Relaxed structures: Zr2CN

In Zr2CN, one C atom in 8 was replaced by O or Cl. All runs used one cell of 32 atoms, in which the atoms and the lattice relaxed.

O substituting for C in Zr2CN (P4/mmm), 1 in 8, relaxed in r2SCAN:
{"group": "I4/mmm", "cell": {"a": 9.287, "c": 9.283}, "sites": [["C", "2b", 0, 0, 0.5], ["C", "4c", 0, 0.5, 0], ["C", "8h", 0.2478, 0.2478, 0], ["N", "16n", 0, 0.2477, 0.2482], ["O", "2a", 0, 0, 0], ["Zr", "4d", 0, 0.5, 0.25], ["Zr", "4e", 0, 0, 0.2597], ["Zr", "8f", 0.25, 0.25, 0.25], ["Zr", "8i", 0, 0.2573, 0], ["Zr", "8j", 0, 0.2497, 0.5]]}

O substituting for C in Zr2CN (P4/mmm), 1 in 8, relaxed in PBEsol:
{"group": "I4/mmm", "cell": {"a": 9.215, "c": 9.208}, "sites": [["C", "2b", 0, 0, 0.5], ["C", "4c", 0, 0.5, 0], ["C", "8h", 0.2481, 0.2481, 0], ["N", "16n", 0, 0.2479, 0.2485], ["O", "2a", 0, 0, 0], ["Zr", "4d", 0, 0.5, 0.25], ["Zr", "4e", 0, 0, 0.2586], ["Zr", "8f", 0.25, 0.25, 0.25], ["Zr", "8i", 0, 0.2565, 0], ["Zr", "8j", 0, 0.2498, 0.5]]}

Cl substituting for C in Zr2CN (P4/mmm), 1 in 8, relaxed in r2SCAN:
{"group": "I4/mmm", "cell": {"a": 9.379, "c": 9.375}, "sites": [["C", "2b", 0, 0, 0.5], ["C", "4c", 0, 0.5, 0], ["C", "8h", 0.248, 0.248, 0], ["Cl", "2a", 0, 0, 0], ["N", "16n", 0, 0.2486, 0.2487], ["Zr", "4d", 0, 0.5, 0.25], ["Zr", "4e", 0, 0, 0.272], ["Zr", "8f", 0.25, 0.25, 0.25], ["Zr", "8i", 0, 0.2706, 0], ["Zr", "8j", 0, 0.248, 0.5]]}

Cl substituting for C in Zr2CN (P4/mmm), 1 in 8, relaxed in PBEsol:
{"group": "I4/mmm", "cell": {"a": 9.3, "c": 9.297}, "sites": [["C", "2b", 0, 0, 0.5], ["C", "4c", 0, 0.5, 0], ["C", "8h", 0.2482, 0.2482, 0], ["Cl", "2a", 0, 0, 0], ["N", "16n", 0, 0.2488, 0.249], ["Zr", "4d", 0, 0.5, 0.25], ["Zr", "4e", 0, 0, 0.2705], ["Zr", "8f", 0.25, 0.25, 0.25], ["Zr", "8i", 0, 0.2691, 0], ["Zr", "8j", 0, 0.2485, 0.5]]}
